RuTiAlN (P-6m2)

This crystal was modelled from ZrTiAlN (P-6m2; itself made from Zr2AlC by substitution) by replacing Zr by Ru.

The geometry is from PBEsol (our DFT code, 420 eV cutoff) under symmetry constraints. Values from the machine-learned potential SevenNet-0 and optB88-vdW (VASP) follow a separate relaxation.

Computing times, on virtual CPUs of a shared Intel Xeon (Granite Rapids) server
Method | k-points | One run
PBEsol (our DFT code) | 14×14×3 | 38 s on 1 CPU
optB88-vdW (VASP) | 14×14×3 | not given
SevenNet-0 | n/a | under 1 s on 1 CPU
One run is the wall time to compute the 8-atom cell from scratch, at fixed geometry with those k-points, plus any analysis of its bands, orbitals and charges, which differs between methods.

The density of states is a broadened average over interpolated bands, and can be 20% or more from the value at the Fermi level itself.

Hexagonal, P-6m2 (No. 187), with a = 3.043 Å, c = 12.694 Å
N 2g (0, 0, 0.2466)
Al 1d (1/3, 2/3, 1/2), 1e (2/3, 1/3, 0)
Ti 2i (2/3, 1/3, 0.3254)
Ru 2h (1/3, 2/3, 0.1596)

Property | PBEsol | SevenNet-0 | optB88-vdW
Formation energy (eV/atom) | −0.604 | −0.684 | −0.620
Volume per atom (Å³) | 12.72 | 12.82 | 13.11
Bulk modulus (GPa) | 180 | 109 | n/a
Density of states at E_F (states/eV per atom) | 0.64 | n/a | 0.71
Shear modulus (GPa) | 78 | 33 | n/a
Debye temperature from elasticity (K) | 506 | 330 | n/a
Highest phonon at Γ (cm⁻¹) | 551 | 608 | n/a

It has no band gap in PBEsol, and the states at the Fermi level are mainly Ru d and Ti d.

At 0 K, PBEsol finds no imaginary vibration in a supercell of 144 atoms, though SevenNet-0 finds a vibration that is very soft or unstable.